Relaxed structures: TiMoPtSi3

A uniaxial stress strained TiMoPtSi3 along [001]. Positive strain is tensile. Indices refer to the conventional cell of the ordered crystal (Amm2). The atoms and the rest of the lattice relaxed, so that the only stress is the imposed one.

TiMoPtSi3 (Amm2), -1.2% uniaxial strain along [001], relaxed in PBEsol (VASP):
{"group": "Amm2", "cell": {"a": 3.277, "b": 4.052, "c": 12.843}, "sites": [["Mo", "2b", 0.5, 0, 0.8988], ["Pt", "2b", 0.5, 0, 0.5644], ["Si", "2a", 0, 0, 0.4313], ["Si", "2a", 0, 0, 0.7444], ["Si", "2b", 0.5, 0, 0.2613], ["Ti", "2a", 0, 0, 0.0997]]}

TiMoPtSi3 (Amm2), +1.2% uniaxial strain along [001], relaxed in PBEsol (VASP):
{"group": "Amm2", "cell": {"a": 3.271, "b": 4.003, "c": 13.155}, "sites": [["Mo", "2b", 0.5, 0, 0.8963], ["Pt", "2b", 0.5, 0, 0.5618], ["Si", "2a", 0, 0, 0.432], ["Si", "2a", 0, 0, 0.745], ["Si", "2b", 0.5, 0, 0.2617], ["Ti", "2a", 0, 0, 0.1032]]}

TiMoPtSi3 (Amm2), +2.4% uniaxial strain along [001], relaxed in PBEsol (VASP):
{"group": "Amm2", "cell": {"a": 3.272, "b": 3.973, "c": 13.311}, "sites": [["Mo", "2b", 0.5, 0, 0.8949], ["Pt", "2b", 0.5, 0, 0.5605], ["Si", "2a", 0, 0, 0.4325], ["Si", "2a", 0, 0, 0.7454], ["Si", "2b", 0.5, 0, 0.2617], ["Ti", "2a", 0, 0, 0.1051]]}

TiMoPtSi3 (Amm2), +2.4% uniaxial strain along [001], other dimensions held, relaxed in PBEsol (VASP):
{"group": "Amm2", "cell": {"a": 3.272, "b": 4.029, "c": 13.311}, "sites": [["Mo", "2b", 0.5, 0, 0.8953], ["Pt", "2b", 0.5, 0, 0.5606], ["Si", "2a", 0, 0, 0.4323], ["Si", "2a", 0, 0, 0.7454], ["Si", "2b", 0.5, 0, 0.2623], ["Ti", "2a", 0, 0, 0.1043]]}
